Relaxed structures: B3As2Sb

Films of B3As2Sb with (11-20) faces were cut to different thicknesses. Each has the bulk's composition, and bare surfaces. Indices refer to the conventional cell of the ordered crystal (P3m1). On the cubic axes of the simpler crystal in which As and Sb aren't told apart, (11-20) is of the type {110}. The in-plane lattice was held at the bulk's, and all atoms relaxed.

The (11-20) surface of B3As2Sb (P3m1), 3.5 Å film, relaxed in r2SCAN (VASP):
12
Lattice="8.5869 0 0 0 6.0632 0 0 0 14.7456" pbc="T T F"
Sb 2.965 4.899 6.143
As 5.873 0.892 6.5
As 0.076 2.842 6.479
B 1.962 3.147 7.125
B 4.985 5.233 7.088
B 7.753 1.176 7.181
B 1.962 0.115 7.621
B 7.753 4.207 7.564
B 4.985 2.202 7.658
As 5.873 3.924 8.246
As 0.076 5.874 8.266
Sb 2.965 1.868 8.603

The (11-20) surface of B3As2Sb (P3m1), 3.5 Å film, relaxed in PBEsol (VASP):
12
Lattice="8.567 0 0 0 6.0459 0 0 0 14.7456" pbc="T T F"
Sb 2.963 4.879 6.148
As 5.86 0.884 6.493
As 0.079 2.835 6.472
B 1.957 3.144 7.135
B 4.968 5.218 7.096
B 7.733 1.177 7.186
B 1.957 0.121 7.61
B 4.968 2.195 7.649
B 7.733 4.2 7.559
As 5.86 3.907 8.252
As 0.079 5.858 8.274
Sb 2.963 1.857 8.598

The (11-20) surface of B3As2Sb (P3m1), 5.2 Å film, relaxed in r2SCAN (VASP):
18
Lattice="8.5869 0 0 0 6.0632 0 0 0 16.4913" pbc="T T F"
Sb 2.873 5.087 6.119
As 5.825 0.964 6.378
As 8.516 3 6.395
B 1.913 3.173 6.758
B 7.771 1.157 6.934
B 5.02 5.205 6.881
Sb 2.952 1.894 8.246
B 5.234 1.905 8.246
As 5.853 3.923 8.246
B 7.93 3.957 8.246
As 0.071 5.917 8.246
B 2.14 5.866 8.246
B 7.771 1.157 9.557
B 5.02 5.205 9.61
B 1.913 3.173 9.733
As 5.825 0.964 10.113
As 8.516 3 10.096
Sb 2.873 5.087 10.372

The (11-20) surface of B3As2Sb (P3m1), 5.2 Å film, relaxed in PBEsol (VASP):
18
Lattice="8.567 0 0 0 6.0459 0 0 0 16.4913" pbc="T T F"
Sb 2.897 5.073 6.164
As 5.801 0.949 6.381
As 8.493 2.985 6.401
B 1.88 3.205 6.832
B 7.722 1.171 7.008
B 4.999 5.222 7.009
Sb 2.961 1.877 8.246
B 5.246 1.863 8.246
As 5.867 3.875 8.246
B 7.949 3.914 8.246
B 2.132 5.832 8.246
As 0.073 5.886 8.246
B 7.722 1.171 9.483
B 4.999 5.222 9.482
B 1.88 3.205 9.659
As 5.801 0.949 10.11
As 8.493 2.985 10.09
Sb 2.897 5.073 10.327

The (11-20) surface of B3As2Sb (P3m1), 7.0 Å film, relaxed in r2SCAN (VASP):
24
Lattice="8.5869 0 0 0 6.0632 0 0 0 18.2369" pbc="T T F"
Sb 2.882 5.093 6.062
As 8.498 3.018 6.419
As 5.806 0.985 6.453
B 1.908 3.212 6.757
B 5.007 5.21 6.92
B 7.754 1.177 6.986
B 2.092 5.929 8.127
Sb 2.901 1.934 8.23
B 5.163 1.977 8.244
B 7.918 3.989 8.247
As 5.842 3.961 8.272
As 0.043 5.958 8.256
As 5.842 0.93 9.965
B 7.918 0.957 9.99
As 0.043 2.927 9.981
Sb 2.901 4.965 10.007
B 5.163 5.008 9.993
B 2.092 2.897 10.11
B 5.007 2.178 11.317
B 7.754 4.209 11.251
B 1.908 0.18 11.479
As 5.806 4.016 11.784
As 8.498 6.049 11.818
Sb 2.882 2.062 12.175

The (11-20) surface of B3As2Sb (P3m1), 7.0 Å film, relaxed in PBEsol (VASP):
24
Lattice="8.567 0 0 0 6.0459 0 0 0 18.2369" pbc="T T F"
Sb 2.88 5.086 6.072
As 8.474 3.016 6.432
As 5.786 0.985 6.46
B 1.905 3.213 6.773
B 4.99 5.195 6.936
B 7.733 1.178 7.004
B 2.091 5.903 8.128
Sb 2.899 1.925 8.232
B 5.152 1.968 8.249
As 5.83 3.943 8.276
B 7.901 3.974 8.258
As 0.046 5.934 8.259
As 5.83 0.92 9.961
B 7.901 0.951 9.979
As 0.046 2.912 9.978
Sb 2.899 4.948 10.005
B 5.152 4.991 9.987
B 2.091 2.88 10.109
B 7.733 4.201 11.233
B 4.99 2.172 11.301
B 1.905 0.19 11.464
As 5.786 4.008 11.776
As 8.474 6.039 11.805
Sb 2.88 2.063 12.165
